Relaxed structures: ZnInPS

Superlattices of ZnInPS and ZnAlPS were built with (0001) interfaces. Each has n planes of In and then n of Al, and n was varied. Indices refer to the conventional cell of the ordered crystal (R3m). Each stands free: its atoms and lattice relaxed, so the two kinds of layer share one in-plane lattice. The two pure crystals are given unstrained, in the same structure.

Zn2AlInP2S2 (R3m), 2 + 2 superlattice, relaxed in PBEsol (VASP):
{"group": "R3m", "cell": {"a": 3.919, "c": 76.347}, "sites": [["Al", "3a", 0, 0, 0.6235], ["Al", "3a", 0, 0, 0.8763], ["In", "3a", 0, 0, 0.1263], ["In", "3a", 0, 0, 0.3736], ["P", "3a", 0, 0, 0.0278], ["P", "3a", 0, 0, 0.2809], ["P", "3a", 0, 0, 0.5337], ["P", "3a", 0, 0, 0.7806], ["S", "3a", 0, 0, 0.1594], ["S", "3a", 0, 0, 0.4066], ["S", "3a", 0, 0, 0.6538], ["S", "3a", 0, 0, 0.9066], ["Zn", "3a", 0, 0, 0.2503], ["Zn", "3a", 0, 0, 0.5031], ["Zn", "3a", 0, 0, 0.7502], ["Zn", "3a", 0, 0, 0.9974]]}
